Pt2S2SeTe (Pm)

The starting structure is that of PtSSe (P3m1), with half of the Se replaced by Te in one ordered arrangement.

Method
PBEsol: plane-wave DFT (GPAW), gave the structure
LAK: meta-GGA DFT (VASP), at the PBEsol geometry

Computing times, on virtual CPUs of a shared server
Method | k-points | One run
PBEsol (GPAW) | 8×10×6 | 3.8 min on 4 CPUs
LAK (VASP) | 8×10×6 | not given
One run is the wall time to compute the 6-atom cell from scratch, at fixed geometry with those k-points, plus any analysis of its bands, orbitals and charges, which differs between methods.

The density of states is a broadened average over interpolated bands, and can be 20% or more from the value at the Fermi level itself. The formation energy's elemental references include the S8 molecule.

Structure
{"space_group": "Pm (No. 6)", "abc_angstrom": [4.763, 3.746, 6.492], "angles": [90, 90.1, 90], "sites": [["S", "1b", 0.7558, 0.5, 0.166], ["S", "1a", 0.73, 0, 0.6674], ["Se", "1b", 0.251, 0.5, 0.502], ["Te", "1a", 0.2909, 0, 0.9983], ["Pt", "1a", 0.9873, 0, 0.3367], ["Pt", "1b", 0.9849, 0.5, 0.8296]]}

Properties
Formation energy (eV/atom): PBEsol gives −0.390
Volume per atom (Å³): PBEsol gives 19.31
Density of states within 0.4 eV of E_F (states/eV per atom): PBEsol gives 0.25, LAK gives 0.16

It has no band gap in PBEsol, and the states at the Fermi level are mainly Pt d and S p. The machine-learned potential SevenNet-l3i5 has no result, as it relaxes the crystal to another structure.